Relaxed structures: Sc2ZrS3

One point defect at a time was put into Sc2ZrS3: S vacancy (next to 6 Sc); Zr vacancy; Sc interstitial. The perfect cell has 36 atoms. Its lattice was held, and the atoms relaxed.

A neutral S vacancy (next to 6 Sc) in Sc2ZrS3 (P63/mmc), 36-atom cell, relaxed in r2SCAN:
{"group": "P-31m", "cell": {"a": 6.232, "c": 18.967}, "sites": [["S", "1b", 0, 0, 0.5], ["S", "2c", "1/3", "2/3", 0], ["S", "2d", "1/3", "2/3", 0.5], ["S", "6k", 0, 0.3322, 0.6647], ["S", "6k", 0, 0.3323, 0.8388], ["Sc", "6k", 0, 0.3377, 0.4223], ["Sc", "6k", 0, 0.3417, 0.0767], ["Zr", "2e", 0, 0, 0.2477], ["Zr", "4h", "1/3", "2/3", 0.2482]]}

A neutral S vacancy (next to 6 Sc) in Sc2ZrS3 (P63/mmc), 36-atom cell, relaxed in PBEsol:
{"group": "P-31m", "cell": {"a": 6.169, "c": 18.682}, "sites": [["S", "1b", 0, 0, 0.5], ["S", "2c", "1/3", "2/3", 0], ["S", "2d", "1/3", "2/3", 0.5], ["S", "6k", 0, 0.3317, 0.8381], ["S", "6k", 0, 0.3326, 0.6654], ["Sc", "6k", 0, 0.3363, 0.4216], ["Sc", "6k", 0, 0.3433, 0.0779], ["Zr", "2e", 0, 0, 0.2477], ["Zr", "4h", "1/3", "2/3", 0.2481]]}

A neutral Zr vacancy in Sc2ZrS3 (P63/mmc), 36-atom cell, relaxed in r2SCAN:
{"group": "P-62m", "cell": {"a": 6.232, "c": 18.967}, "sites": [["S", "2e", 0, 0, 0.2494], ["S", "4h", "1/3", "2/3", 0.2471], ["S", "6i", 0, 0.3339, 0.4129], ["S", "6i", 0, 0.6627, 0.0859], ["Sc", "6i", 0, 0.3251, 0.1655], ["Sc", "6i", 0, 0.6679, 0.3279], ["Zr", "1b", 0, 0, 0.5], ["Zr", "2c", "1/3", "2/3", 0], ["Zr", "2d", "1/3", "2/3", 0.5]]}

A neutral Zr vacancy in Sc2ZrS3 (P63/mmc), 36-atom cell, relaxed in PBEsol:
{"group": "P-62m", "cell": {"a": 6.169, "c": 18.682}, "sites": [["S", "2e", 0, 0, 0.2495], ["S", "4h", "1/3", "2/3", 0.2473], ["S", "6i", 0, 0.3333, 0.4137], ["S", "6i", 0, 0.6659, 0.0851], ["Sc", "6i", 0, 0.3278, 0.1656], ["Sc", "6i", 0, 0.6662, 0.3283], ["Zr", "1b", 0, 0, 0.5], ["Zr", "2c", "1/3", "2/3", 0], ["Zr", "2d", "1/3", "2/3", 0.5]]}

A neutral Sc interstitial in Sc2ZrS3 (P63/mmc), 36-atom cell, relaxed in r2SCAN:
{"group": "P31m", "cell": {"a": 6.232, "c": 18.967}, "sites": [["S", "1a", 0, 0, 0.0111], ["S", "1a", 0, 0, 0.4864], ["S", "2b", "1/3", "2/3", 0.0076], ["S", "2b", "1/3", "2/3", 0.4932], ["S", "3c", 0, 0.3694, 0.8478], ["S", "3c", 0, 0.3803, 0.6539], ["S", "3c", 0, 0.6657, 0.3338], ["S", "3c", 0, 0.6664, 0.1658], ["Sc", "1a", 0, 0, 0.8076], ["Sc", "3c", 0, 0.3318, 0.0835], ["Sc", "3c", 0, 0.3331, 0.4156], ["Sc", "3c", 0, 0.6777, 0.9338], ["Sc", "3c", 0, 0.6851, 0.5674], ["Zr", "1a", 0, 0, 0.2503], ["Zr", "1a", 0, 0, 0.6887], ["Zr", "2b", "1/3", "2/3", 0.2497], ["Zr", "2b", "1/3", "2/3", 0.7499]]}

A neutral Sc interstitial in Sc2ZrS3 (P63/mmc), 36-atom cell, relaxed in PBEsol:
{"group": "P31m", "cell": {"a": 6.169, "c": 18.682}, "sites": [["S", "1a", 0, 0, 0.0119], ["S", "1a", 0, 0, 0.4863], ["S", "2b", "1/3", "2/3", 0.0074], ["S", "2b", "1/3", "2/3", 0.4932], ["S", "3c", 0, 0.3717, 0.8466], ["S", "3c", 0, 0.3802, 0.6545], ["S", "3c", 0, 0.6665, 0.3332], ["S", "3c", 0, 0.6672, 0.1664], ["Sc", "1a", 0, 0, 0.8087], ["Sc", "3c", 0, 0.3345, 0.084], ["Sc", "3c", 0, 0.335, 0.4153], ["Sc", "3c", 0, 0.6773, 0.9339], ["Sc", "3c", 0, 0.6831, 0.5668], ["Zr", "1a", 0, 0, 0.2502], ["Zr", "1a", 0, 0, 0.6899], ["Zr", "2b", "1/3", "2/3", 0.2498], ["Zr", "2b", "1/3", "2/3", 0.7498]]}
